Relaxed structures: ScFeCl6

Biaxial strain was applied to a sheet of ScFeCl6 in its plane. Positive strain is tensile. Only the atoms relaxed in the strained cells.

A sheet of ScFeCl6, spin-polarized, relaxed in PBEsol (VASP):
8
Lattice="6.1921 0 0 -3.0961 5.3625 0 0 0 15.7844" pbc="T T F"
Cl -1.06 1.963 6.503
Cl 1.926 3.463 6.503
Cl -0.866 5.299 6.503
Sc 3.096 1.788 7.891
Fe 0 3.575 7.891
Cl 1.06 1.963 9.28
Cl -1.926 3.463 9.28
Cl 0.866 5.299 9.28

A sheet of ScFeCl6, spin-polarized, relaxed in PBE (CP2K):
8
Lattice="6.3021 0 0 -3.1511 5.4578 0 0 0 15.7844" pbc="T T F"
Cl -1.096 2.016 6.491
Cl 1.953 3.501 6.491
Cl -0.857 5.399 6.491
Sc 3.151 1.819 7.891
Fe 0 3.639 7.891
Cl 1.096 2.016 9.292
Cl -1.953 3.501 9.292
Cl 0.857 5.399 9.292

A sheet of ScFeCl6, -1% biaxial strain in its plane, spin-polarized, relaxed in PBEsol (VASP):
8
Lattice="6.1281 0 0 -3.0641 5.3071 0 0 0 15.7844" pbc="T T F"
Cl -1.037 1.923 6.496
Cl 1.918 3.447 6.496
Cl -0.88 5.244 6.496
Sc 3.064 1.769 7.891
Fe 0 3.538 7.891
Cl 1.037 1.923 9.287
Cl -1.918 3.447 9.287
Cl 0.88 5.244 9.287

A sheet of ScFeCl6, -1% biaxial strain in its plane, spin-polarized, relaxed in PBE (CP2K):
8
Lattice="6.2412 0 0 -3.1206 5.405 0 0 0 15.7844" pbc="T T F"
Cl -1.074 1.977 6.486
Cl 1.946 3.487 6.486
Cl -0.872 5.347 6.486
Sc 3.121 1.802 7.891
Fe 0 3.603 7.891
Cl 1.074 1.977 9.297
Cl -1.946 3.487 9.297
Cl 0.872 5.347 9.297

A sheet of ScFeCl6, +1% biaxial strain in its plane, spin-polarized, relaxed in PBEsol (VASP):
8
Lattice="6.2519 0 0 -3.126 5.4143 0 0 0 15.7844" pbc="T T F"
Cl -1.083 2.005 6.507
Cl 1.931 3.474 6.507
Cl -0.848 5.35 6.507
Sc 3.126 1.805 7.891
Fe 0 3.61 7.891
Cl 1.083 2.005 9.276
Cl -1.931 3.474 9.276
Cl 0.848 5.35 9.276

A sheet of ScFeCl6, +1% biaxial strain in its plane, spin-polarized, relaxed in PBE (CP2K):
8
Lattice="6.3673 0 0 -3.1836 5.5142 0 0 0 15.7844" pbc="T T F"
Cl -1.12 2.06 6.495
Cl 1.96 3.514 6.495
Cl -0.84 5.455 6.495
Sc 3.184 1.838 7.891
Fe 0 3.676 7.891
Cl 1.12 2.06 9.288
Cl -1.96 3.514 9.288
Cl 0.84 5.455 9.288

A sheet of ScFeCl6, +2% biaxial strain in its plane, spin-polarized, relaxed in PBEsol (VASP):
8
Lattice="6.3138 0 0 -3.1569 5.4679 0 0 0 15.7844" pbc="T T F"
Cl -1.107 2.048 6.511
Cl 1.937 3.485 6.511
Cl -0.83 5.403 6.511
Sc 3.157 1.823 7.891
Fe 0 3.645 7.891
Cl 1.107 2.048 9.272
Cl -1.937 3.485 9.272
Cl 0.83 5.403 9.272

A sheet of ScFeCl6, +2% biaxial strain in its plane, spin-polarized, relaxed in PBE (CP2K):
8
Lattice="6.4303 0 0 -3.2152 5.5688 0 0 0 15.7844" pbc="T T F"
Cl -1.144 2.102 6.498
Cl 1.967 3.527 6.498
Cl -0.823 5.509 6.498
Sc 3.215 1.856 7.891
Fe 0 3.713 7.891
Cl 1.144 2.102 9.285
Cl -1.967 3.527 9.285
Cl 0.823 5.509 9.285
